Relaxed structures: Ru2CoCu2Al5

In Ru2CoCu2Al5, one Co atom in 4 was replaced by Fe or Ni. All runs used one cell of 40 atoms, in which the atoms and the lattice relaxed.

Fe substituting for Co in Ru2CoCu2Al5 (P4mm), 1 in 4, spin-polarized, relaxed in r2SCAN (doubtful):
{"group": "I4mm", "cell": {"a": 5.935, "c": 29.101}, "sites": [["Al", "8c", 0.2495, 0.2495, 0.2487], ["Al", "8c", 0.2496, 0.2496, 0.9509], ["Al", "8c", 0.2497, 0.2497, 0.5522], ["Al", "8c", 0.2499, 0.2499, 0.3518], ["Al", "8c", 0.25, 0.25, 0.1462], ["Co", "2a", 0, 0, 0.1024], ["Co", "4b", 0, 0.5, 0.1024], ["Cu", "2a", 0, 0, 0.1971], ["Cu", "2a", 0, 0, 0.2993], ["Cu", "2a", 0, 0, 0.698], ["Cu", "2a", 0, 0, 0.7991], ["Cu", "4b", 0, 0.5, 0.1976], ["Cu", "4b", 0, 0.5, 0.2993], ["Fe", "2a", 0, 0, 0.6024], ["Ru", "2a", 0, 0, 0.003], ["Ru", "2a", 0, 0, 0.3984], ["Ru", "2a", 0, 0, 0.5023], ["Ru", "2a", 0, 0, 0.8983], ["Ru", "4b", 0, 0.5, 0.0026], ["Ru", "4b", 0, 0.5, 0.3984]]}

Fe substituting for Co in Ru2CoCu2Al5 (P4mm), 1 in 4, spin-polarized, relaxed in PBEsol:
{"group": "I4mm", "cell": {"a": 5.914, "c": 29.088}, "sites": [["Al", "8c", 0.2488, 0.2488, 0.5524], ["Al", "8c", 0.249, 0.249, 0.6461], ["Al", "8c", 0.2495, 0.2495, 0.951], ["Al", "8c", 0.2497, 0.2497, 0.2485], ["Al", "8c", 0.2499, 0.2499, 0.3516], ["Co", "2a", 0, 0, 0.1024], ["Co", "4b", 0, 0.5, 0.1023], ["Cu", "2a", 0, 0, 0.1969], ["Cu", "2a", 0, 0, 0.2993], ["Cu", "2a", 0, 0, 0.6975], ["Cu", "2a", 0, 0, 0.7993], ["Cu", "4b", 0, 0.5, 0.1975], ["Cu", "4b", 0, 0.5, 0.2994], ["Fe", "2a", 0, 0, 0.6023], ["Ru", "2a", 0, 0, 0.0033], ["Ru", "2a", 0, 0, 0.3986], ["Ru", "2a", 0, 0, 0.5024], ["Ru", "2a", 0, 0, 0.8986], ["Ru", "4b", 0, 0.5, 0.0026], ["Ru", "4b", 0, 0.5, 0.3986]]}

Fe substituting for Co in Ru2CoCu2Al5 (P4mm), 1 in 4, spin-polarized, relaxed in r2SCAN+rVV10 (doubtful):
{"group": "I4mm", "cell": {"a": 5.954, "c": 28.856}, "sites": [["Al", "8c", 0.2391, 0.2391, 0.0519], ["Al", "8c", 0.2476, 0.2476, 0.451], ["Al", "8c", 0.2479, 0.2479, 0.1464], ["Al", "8c", 0.2495, 0.2495, 0.7487], ["Al", "8c", 0.2496, 0.2496, 0.8518], ["Co", "2a", 0, 0, 0.1032], ["Co", "4b", 0, 0.5, 0.1029], ["Cu", "2a", 0, 0, 0.1982], ["Cu", "2a", 0, 0, 0.2993], ["Cu", "2a", 0, 0, 0.6966], ["Cu", "2a", 0, 0, 0.7993], ["Cu", "4b", 0, 0.5, 0.1975], ["Cu", "4b", 0, 0.5, 0.2992], ["Fe", "2a", 0, 0, 0.5968], ["Ru", "2a", 0, 0, 0.0007], ["Ru", "2a", 0, 0, 0.3989], ["Ru", "2a", 0, 0, 0.5074], ["Ru", "2a", 0, 0, 0.8986], ["Ru", "4b", 0, 0.5, 0.0027], ["Ru", "4b", 0, 0.5, 0.3984]]}

Ni substituting for Co in Ru2CoCu2Al5 (P4mm), 1 in 4, spin-polarized, relaxed in r2SCAN:
{"group": "I4mm", "cell": {"a": 5.946, "c": 29.023}, "sites": [["Al", "8c", 0.2471, 0.2471, 0.0516], ["Al", "8c", 0.2475, 0.2475, 0.1466], ["Al", "8c", 0.2492, 0.2492, 0.4509], ["Al", "8c", 0.2497, 0.2497, 0.7487], ["Al", "8c", 0.25, 0.25, 0.352], ["Co", "2a", 0, 0, 0.1025], ["Co", "4b", 0, 0.5, 0.1024], ["Cu", "2a", 0, 0, 0.1981], ["Cu", "2a", 0, 0, 0.2993], ["Cu", "2a", 0, 0, 0.6972], ["Cu", "2a", 0, 0, 0.7994], ["Cu", "4b", 0, 0.5, 0.1974], ["Cu", "4b", 0, 0.5, 0.2992], ["Ni", "2a", 0, 0, 0.6022], ["Ru", "2a", 0, 0, 0.0019], ["Ru", "2a", 0, 0, 0.3985], ["Ru", "2a", 0, 0, 0.5035], ["Ru", "2a", 0, 0, 0.8984], ["Ru", "4b", 0, 0.5, 0.0028], ["Ru", "4b", 0, 0.5, 0.3984]]}

Ni substituting for Co in Ru2CoCu2Al5 (P4mm), 1 in 4, spin-polarized, relaxed in PBEsol:
{"group": "I4mm", "cell": {"a": 5.931, "c": 28.985}, "sites": [["Al", "8c", 0.2478, 0.2478, 0.0519], ["Al", "8c", 0.2484, 0.2484, 0.1464], ["Al", "8c", 0.2494, 0.2494, 0.451], ["Al", "8c", 0.2499, 0.2499, 0.7485], ["Al", "8c", 0.2499, 0.2499, 0.8517], ["Co", "2a", 0, 0, 0.1024], ["Co", "4b", 0, 0.5, 0.1025], ["Cu", "2a", 0, 0, 0.1979], ["Cu", "2a", 0, 0, 0.2994], ["Cu", "2a", 0, 0, 0.6972], ["Cu", "2a", 0, 0, 0.7993], ["Cu", "4b", 0, 0.5, 0.1971], ["Cu", "4b", 0, 0.5, 0.2992], ["Ni", "2a", 0, 0, 0.602], ["Ru", "2a", 0, 0, 0.0021], ["Ru", "2a", 0, 0, 0.3985], ["Ru", "2a", 0, 0, 0.5035], ["Ru", "2a", 0, 0, 0.8985], ["Ru", "4b", 0, 0.5, 0.003], ["Ru", "4b", 0, 0.5, 0.3985]]}

Ni substituting for Co in Ru2CoCu2Al5 (P4mm), 1 in 4, spin-polarized, relaxed in r2SCAN+rVV10:
{"group": "I4mm", "cell": {"a": 5.933, "c": 28.959}, "sites": [["Al", "8c", 0.2472, 0.2472, 0.0517], ["Al", "8c", 0.2476, 0.2476, 0.1466], ["Al", "8c", 0.2493, 0.2493, 0.4508], ["Al", "8c", 0.2497, 0.2497, 0.7487], ["Al", "8c", 0.25, 0.25, 0.3518], ["Co", "2a", 0, 0, 0.1025], ["Co", "4b", 0, 0.5, 0.1025], ["Cu", "2a", 0, 0, 0.1981], ["Cu", "2a", 0, 0, 0.2993], ["Cu", "2a", 0, 0, 0.6972], ["Cu", "2a", 0, 0, 0.7994], ["Cu", "4b", 0, 0.5, 0.1974], ["Cu", "4b", 0, 0.5, 0.2992], ["Ni", "2a", 0, 0, 0.6022], ["Ru", "2a", 0, 0, 0.002], ["Ru", "2a", 0, 0, 0.3985], ["Ru", "2a", 0, 0, 0.5035], ["Ru", "2a", 0, 0, 0.8983], ["Ru", "4b", 0, 0.5, 0.0028], ["Ru", "4b", 0, 0.5, 0.3983]]}
